Relaxed structures: InSe

Sheets with different numbers of (0001) layers were taken from layered InSe, stacked as in the bulk. Each sheet stands free in vacuum, and its atoms and in-plane lattice relaxed.

A sheet of InSe (P63/mmc), 1 layer, relaxed in PBE+D3(BJ) (GPAW):
4
Lattice="4.013 0 0 -2.0065 3.4754 0 0 0 18.3712" pbc="T T F"
Se 2.007 1.158 6.493
In 0 2.317 7.793
In 0 2.317 10.579
Se 2.007 1.158 11.878

A sheet of InSe (P63/mmc), 2 layers, relaxed in PBE+D3(BJ) (GPAW):
8
Lattice="4.0155 0 0 -2.0078 3.4776 0 0 0 26.758" pbc="T T F"
Se 2.008 1.159 6.495
In 0 2.318 7.792
In 0 2.318 10.577
Se 2.008 1.159 11.87
Se 0 2.318 14.888
In 2.008 1.159 16.181
In 2.008 1.159 18.966
Se 0 2.318 20.263
